Computed properties of Ti2NbAl9 (P-3m1)

This crystal was built from TiAl3 (Pm-3m) by replacing 33.3% of the Ti by Nb in an ordered pattern.

How was it computed?
Structure relaxed by r2SCAN in the program VASP. Relaxed separately: PBEsol (VASP).

Computing times, on virtual CPUs of a shared Intel Xeon server
Method | k-points | One run
r2SCAN (VASP) | 7×7×5 | not given
PBEsol (VASP) | 7×7×5 | not given
SCAN (GPAW) | 7×7×5 | 4.1 min on 6 CPUs
HSE06 (VASP) | 8×8×6 | not given
HSEsol (VASP) | 8×8×6 | not given
One run is the wall time to compute the 12-atom cell from scratch, at fixed geometry with those k-points, plus any analysis of its bands, orbitals and charges, which differs between methods. HSE06 (VASP) takes its exact exchange from every second k-point along each axis. HSEsol (VASP) takes its exact exchange from every second k-point along each axis.

The thermal expansion is from quasi-harmonic theory to first order, for the perfect crystal. Against 74 measured crystals, r2SCAN's mean coefficient was typically 10% off, and one time in ten 30% or more. PBEsol's was no worse, at 9% and 21%. The phonons were computed in supercells, with k-meshes of their own and a smearing of 0.3 eV. The learned potential's expansion is only a rough guide: typically 10% off PBEsol's, and at times a third or more. A metal's electrons add a small part, which the learned potential leaves out. The heat capacity is that of harmonic phonons and any free electrons at the static lattice, with the work of expansion. Against 65 measured crystals, the heat capacity in r2SCAN or PBEsol was typically 1.5% off, and one time in ten 5% or more.

Where are the atoms?
Trigonal, P-3m1 (No. 164), with a = 5.603 Å, c = 6.852 Å
Al 3e (0, 1/2, 0), 6i (0.1678, 0.3356, 0.335)
Nb 1a (0, 0, 0)
Ti 2d (2/3, 1/3, 0.328)

What does the calculation predict?
Method | Formation energy (eV/atom) | Volume per atom (Å³) | Mean linear thermal expansion coefficient at 300 K (10⁻⁶/K) | Heat capacity at constant pressure at 300 K (J/(K·mol of atoms))
r2SCAN | −0.384 | 15.53 | 10.5 | 22.6
PBEsol | −0.344 | 15.47 | 11.5 | 22.9

It has no band gap in r2SCAN, and the states at the Fermi level are mainly Ti d and Nb d. It has none in HSE06 or HSEsol either.

What is known of its stability?
At 0 K, r2SCAN finds no imaginary vibration at the zone centre.